Relaxed structures: YPtIn

In YPtIn, every In atom was replaced by Mg, Al or Ga. Each began in the structure of YPtIn, and the atoms and the lattice relaxed within its symmetry.

YPtIn (P-62m), relaxed in r2SCAN (VASP):
{"group": "P-62m", "cell": {"a": 7.644, "c": 3.861}, "sites": [["In", "3f", 0, 0.7401, 0], ["Pt", "1b", 0, 0, 0.5], ["Pt", "2c", "1/3", "2/3", 0], ["Y", "3g", 0, 0.4067, 0.5]]}

YPtIn (P-62m), relaxed in PBEsol (GPAW):
{"group": "P-62m", "cell": {"a": 7.579, "c": 3.804}, "sites": [["In", "3f", 0, 0.7389, 0], ["Pt", "1b", 0, 0, 0.5], ["Pt", "2c", "1/3", "2/3", 0], ["Y", "3g", 0, 0.4059, 0.5]]}

YPtIn (P-62m), relaxed in LDA (VASP):
{"group": "P-62m", "cell": {"a": 7.532, "c": 3.773}, "sites": [["In", "3f", 0, 0.7382, 0], ["Pt", "1b", 0, 0, 0.5], ["Pt", "2c", "1/3", "2/3", 0], ["Y", "3g", 0, 0.4054, 0.5]]}

YPtIn (P-62m), relaxed in WC (SIESTA):
{"group": "P-62m", "cell": {"a": 7.625, "c": 3.809}, "sites": [["In", "3f", 0, 0.7385, 0], ["Pt", "1b", 0, 0, 0.5], ["Pt", "2c", "1/3", "2/3", 0], ["Y", "3g", 0, 0.4054, 0.5]]}

YPtMg (P-62m), relaxed in PBEsol (GPAW):
{"group": "P-62m", "cell": {"a": 7.286, "c": 4.057}, "sites": [["Mg", "3f", 0, 0.7541, 0], ["Pt", "1b", 0, 0, 0.5], ["Pt", "2c", "1/3", "2/3", 0], ["Y", "3g", 0, 0.4093, 0.5]]}

YPtMg (P-62m), relaxed in LDA (VASP):
{"group": "P-62m", "cell": {"a": 7.226, "c": 4.016}, "sites": [["Mg", "3f", 0, 0.754, 0], ["Pt", "1b", 0, 0, 0.5], ["Pt", "2c", "1/3", "2/3", 0], ["Y", "3g", 0, 0.4094, 0.5]]}

YPtMg (P-62m), relaxed in WC (SIESTA):
{"group": "P-62m", "cell": {"a": 7.329, "c": 4.033}, "sites": [["Mg", "3f", 0, 0.7535, 0], ["Pt", "1b", 0, 0, 0.5], ["Pt", "2c", "1/3", "2/3", 0], ["Y", "3g", 0, 0.4096, 0.5]]}

YPtAl (P-62m), relaxed in PBEsol (GPAW):
{"group": "P-62m", "cell": {"a": 7.056, "c": 4.023}, "sites": [["Al", "3f", 0, 0.7597, 0], ["Pt", "1b", 0, 0, 0.5], ["Pt", "2c", "1/3", "2/3", 0], ["Y", "3g", 0, 0.4152, 0.5]]}

YPtAl (P-62m), relaxed in LDA (VASP):
{"group": "P-62m", "cell": {"a": 6.967, "c": 4.032}, "sites": [["Al", "3f", 0, 0.7605, 0], ["Pt", "1b", 0, 0, 0.5], ["Pt", "2c", "1/3", "2/3", 0], ["Y", "3g", 0, 0.416, 0.5]]}

YPtAl (P-62m), relaxed in WC (SIESTA):
{"group": "P-62m", "cell": {"a": 7.061, "c": 4.043}, "sites": [["Al", "3f", 0, 0.7593, 0], ["Pt", "1b", 0, 0, 0.5], ["Pt", "2c", "1/3", "2/3", 0], ["Y", "3g", 0, 0.4149, 0.5]]}

YPtGa (P-62m), relaxed in PBEsol (GPAW):
{"group": "P-62m", "cell": {"a": 7.288, "c": 3.734}, "sites": [["Ga", "3f", 0, 0.7432, 0], ["Pt", "1b", 0, 0, 0.5], ["Pt", "2c", "1/3", "2/3", 0], ["Y", "3g", 0, 0.4069, 0.5]]}

YPtGa (P-62m), relaxed in LDA (VASP):
{"group": "P-62m", "cell": {"a": 7.234, "c": 3.696}, "sites": [["Ga", "3f", 0, 0.7425, 0], ["Pt", "1b", 0, 0, 0.5], ["Pt", "2c", "1/3", "2/3", 0], ["Y", "3g", 0, 0.4064, 0.5]]}

YPtGa (P-62m), relaxed in WC (SIESTA):
{"group": "P-62m", "cell": {"a": 7.31, "c": 3.743}, "sites": [["Ga", "3f", 0, 0.7426, 0], ["Pt", "1b", 0, 0, 0.5], ["Pt", "2c", "1/3", "2/3", 0], ["Y", "3g", 0, 0.4062, 0.5]]}

YPtAl (P-62m), held on the lattice of YPtIn, relaxed in r2SCAN (VASP):
{"group": "P-62m", "cell": {"a": 7.643, "c": 3.862}, "sites": [["Al", "3f", 0, 0.7599, 0], ["Pt", "1b", 0, 0, 0.5], ["Pt", "2c", "1/3", "2/3", 0], ["Y", "3g", 0, 0.415, 0.5]]}

YPtAl (P-62m), held on the lattice of YPtIn, relaxed in PBEsol (GPAW):
{"group": "P-62m", "cell": {"a": 7.579, "c": 3.805}, "sites": [["Al", "3g", 0, 0.7547, 0.5], ["Pt", "1a", 0, 0, 0], ["Pt", "2d", "1/3", "2/3", 0.5], ["Y", "3f", 0, 0.4128, 0]]}

YPtAl (P-62m), held on the lattice of YPtIn, relaxed in LDA (VASP):
{"group": "P-62m", "cell": {"a": 7.531, "c": 3.773}, "sites": [["Al", "3f", 0, 0.7545, 0], ["Pt", "1b", 0, 0, 0.5], ["Pt", "2c", "1/3", "2/3", 0], ["Y", "3g", 0, 0.4129, 0.5]]}

YPtAl (P-62m), held on the lattice of YPtIn, relaxed in WC (SIESTA):
{"group": "P-62m", "cell": {"a": 7.626, "c": 3.808}, "sites": [["Al", "3f", 0, 0.7534, 0], ["Pt", "1b", 0, 0, 0.5], ["Pt", "2c", "1/3", "2/3", 0], ["Y", "3g", 0, 0.4119, 0.5]]}
